Relaxed structures: Mn4FeGe

In Mn4FeGe, every Fe atom was replaced by Co, Ru or Os. Each began in the structure of Mn4FeGe, and the atoms and the lattice relaxed within its symmetry.

Mn4CoGe (Cmmm), spin-polarized, relaxed in HSE06 (doubtful):
{"group": "Cmmm", "cell": {"a": 4.004, "b": 11.83, "c": 3.988}, "sites": [["Co", "2a", 0, 0, 0], ["Ge", "2c", 0, 0.5, 0.5], ["Mn", "4i", 0, 0.3404, 0], ["Mn", "4j", 0, 0.152, 0.5]]}

Mn4RuGe (Cmmm), spin-polarized, relaxed in HSE06 (doubtful):
{"group": "Cmmm", "cell": {"a": 3.874, "b": 12.333, "c": 3.96}, "sites": [["Ge", "2c", 0, 0.5, 0.5], ["Mn", "4i", 0, 0.34, 0], ["Mn", "4j", 0, 0.1545, 0.5], ["Ru", "2a", 0, 0, 0]]}

Mn4OsGe (Cmmm), spin-polarized, relaxed in HSE06 (doubtful):
{"group": "Cmmm", "cell": {"a": 3.894, "b": 12.313, "c": 3.963}, "sites": [["Ge", "2c", 0, 0.5, 0.5], ["Mn", "4i", 0, 0.3408, 0], ["Mn", "4j", 0, 0.1532, 0.5], ["Os", "2a", 0, 0, 0]]}
